Relaxed structures: Mn2B2Ge

In Mn2B2Ge, every Ge atom was replaced by Al or Ga. Each began in the structure of Mn2B2Ge, and the atoms and the lattice relaxed within its symmetry.

Mn2B2Ge (Cmmm), spin-polarized, relaxed in PBEsol (Quantum ESPRESSO):
{"group": "Cmmm", "cell": {"a": 2.961, "b": 10.86, "c": 2.814}, "sites": [["B", "4j", 0, 0.2914, 0.5], ["Ge", "2c", 0, 0.5, 0.5], ["Mn", "4i", 0, 0.1449, 0]]}

Mn2B2Al (Cmmm), spin-polarized, relaxed in PBEsol (Quantum ESPRESSO):
{"group": "Cmmm", "cell": {"a": 2.871, "b": 10.994, "c": 2.798}, "sites": [["Al", "2c", 0, 0.5, 0.5], ["B", "4j", 0, 0.2944, 0.5], ["Mn", "4i", 0, 0.1452, 0]]}
